Orthorhombic Ba2CaMn3O6 from first principles

The starting structure is that of Ba2CaPd3O6 (Fmmm), with Pd replaced by Mn.

VASP relaxed the atoms and the lattice in PBE+U, with PBE PAW potentials (O, Ca_pv, Mn_pv, Ba_sv_GW), a 520 eV cutoff, Gaussian smearing of 0.05 eV, U = 3.9 eV on Mn d and 4×4×4 k-points along the computed cell's own vectors. r2SCAN was run once at that geometry, with no U, from the same starting spins. The spins are collinear and spin–orbit coupling is left out, so no moment has an orbital part. An atom's moment is the part within a sphere round it, so the atoms' moments needn't add up to the cell's. In a test, such moments on V to Ni lay typically 0.2 to 0.4 μB from measured ordered moments. In a test, a search of spin orders like the one below ended with antiparallel spins for three in four known antiferromagnets, and with parallel ones for seven in eight ferromagnets.

Computing times, on virtual CPUs of a shared server
Method | k-points | Work | Runs | Total CPU time
PBE+U (VASP) | 4×4×4 | 1 cell of 24 atoms, relaxed | 21 | 25 h
r2SCAN (VASP) | 4×4×4 | 1 cell of 24 atoms, fixed geometry | 1 | 2.3 h
A total includes any relaxation, mostly from another method's geometry, and further runs for band edges, spin states, other properties or references, whose cells and meshes can differ.

The PBE+U formation energy is against the pure elements, each relaxed by the same method but with no U on Mn. It includes the fitted corrections of Wang et al. (2021) that the Materials Project uses: −0.687 eV for each O and −1.668 eV for each Mn. In a test on known compounds, such values lay typically 0.05 eV per atom from measured enthalpies, and over 0.18 in one case of ten. It doesn't show whether the crystal is stable against other compounds.

Net spin moment of the 24-atom cell: PBE+U gives 0.00 μB, r2SCAN gives 0.00 μB
Formation energy: PBE+U gives −2.352 eV/atom
Volume: PBE+U gives 16.46 Å³ per atom

In PBE+U the state given has antiparallel spins that cancel, and a gap at the computed k-points. Its spins started with sizes of 5 μB on Mn. The crystal was first relaxed from a start with parallel spins, and two other patterns of signs were then tried at that geometry. The lower lay 21 meV per atom of Mn below the first state, so it was relaxed in its turn and is the one given. The first had parallel spins, with a net moment of 26.00 μB for this cell. An order that wasn't tried may lie lower. The relaxation kept the symmetry of the atoms and their starting spins. Any distortions of under 0.02 Å were then averaged out.

The crystal is orthorhombic (Fmmm). Its 24-atom cell in POSCAR format:
Ba2CaMn3O6
1.0
0 5.9632 7.3074
4.5325 0 7.3074
4.5325 5.9632 0
O Ca Mn Ba
12 2 6 4
Direct
0.3342 0.4727 0.8868
0.3063 0.8868 0.4727
0.8868 0.3063 0.3342
0.4727 0.3342 0.3063
0.6658 0.5273 0.1132
0.6937 0.1132 0.5273
0.6875 0.925 0.075
0.5273 0.6658 0.6937
0.925 0.6875 0.3125
0.075 0.3125 0.6875
0.3125 0.075 0.925
0.1132 0.6937 0.6658
0.6734 0.6734 0.3266
0.3266 0.3266 0.6734
0.7198 0.0076 0.2802
0.9924 0.2802 0.0076
0.0076 0.7198 0.9924
0.2802 0.9924 0.7198
0.3212 0.6788 0.6788
0.6788 0.3212 0.3212
0.75 0.75 0.75
0.25 0.25 0.25
0.2469 0.7531 0.2469
0.7531 0.2469 0.7531

Spin moments in μB, in the same order of atoms:
PBE+U: −0.04 −0.04 0.04 0.04 0.04 0.04 0.00 −0.04 0.00 0.00 0.00 −0.04 0.00 0.00 4.45 4.45 −4.45 −4.45 3.34 −3.34 0.00 0.00 0.00 0.00
r2SCAN: −0.02 −0.02 0.02 0.02 0.02 0.02 0.00 −0.02 0.00 0.00 0.00 −0.02 0.00 0.00 4.26 4.26 −4.27 −4.27 3.04 −3.04 0.00 0.00 0.00 0.00